Crystal record: Ti4AgSiN2 (P-6m2)

This crystal was modelled from Ti4AuSiN2 (P-6m2) by replacing Au by Ag.

r2SCAN: meta-GGA DFT, gave the structure
HSE06: hybrid DFT, relaxed for itself
PBEsol: plane-wave DFT, relaxed for itself

Computing times, on virtual CPUs of a shared AMD EPYC server
Method | k-points | One run
r2SCAN | 14×14×3 | 30 s on 1 CPU
PBEsol | 14×14×3 | 28 s on 1 CPU
r2SCAN+SOC | 14×14×3 | 84 s on 1 CPU
HSE06 | 11×11×3 | 45 s on 4 CPUs
HSE12s+SOC | 11×11×3 | 1.8 min on 16 CPUs
PBEsol+DMFT (w2dynamics) | 18×18×4 | not given
One run is the wall time to compute the 8-atom cell from scratch, at fixed geometry with those k-points, plus any analysis of its bands, orbitals and charges, which differs between methods. DMFT's k-points and times are for primitive cells, which can have fewer atoms, and one run covers its bands and all the iterations of its loop.

The resistivity is only the part that phonons cause in a perfect, ordered crystal, by the Boltzmann equation with harmonic phonons and no thermal expansion. In tests, half of 74 compounds measured 1.1 to 2 times r2SCAN's value, or 1.2 to 2.1 times PBEsol's, in part from their defects. A quarter measured more, carbides often several times as much, and a few about a third less than was computed. The mean over directions is the inverse of the mean conductivity, and is near a polycrystal's value. HSE06 tends to make a metal's bands too wide and its moments too large, so a GGA is often nearer to measurement. The density of states is a broadened average over interpolated bands, and can be 20% or more from the value at the Fermi level itself.

Property | r2SCAN | HSE06 | PBEsol
Formation energy (eV/atom) | −1.173 | −1.138 | −1.215
Volume per atom (Å³) | 12.88 | 12.76 | 12.61
Resistivity from phonons at 300 K (mean over directions), in μΩ cm | 32.2 | n/a | 28.2
Bulk modulus (GPa) | n/a | 173 | 175
Density of states at E_F (states/eV per atom) | 0.42 | 0.32 | 0.44
Shear modulus (GPa) | n/a | 88 | 86

It has no band gap in r2SCAN, and the states at the Fermi level are mainly Ti d. It has none in HSE06 or HSE12s+SOC either. Dynamical mean-field theory (PBEsol+DMFT in w2dynamics; U = 4.6 eV and J = 0.57 eV on Ti d; a static U of 6 eV on N p) describes the paramagnet at 600 K. Such results depend on U and J, and some true Mott insulators stay metals. The paramagnet is a Fermi liquid. It has a mass enhancement of 1.2 and no large unscreened d moment.

At 0 K, r2SCAN finds no imaginary vibration in a supercell of 400 atoms.

The crystal is hexagonal, P-6m2 (No. 187), with a = 2.988 Å, c = 13.329 Å. Its sites are N 2h (1/3, 2/3, 0.2596); Si 1b (0, 0, 1/2); Ti 2i (2/3, 1/3, 0.3491), 2g (0, 0, 0.1757); Ag 1e (2/3, 1/3, 0).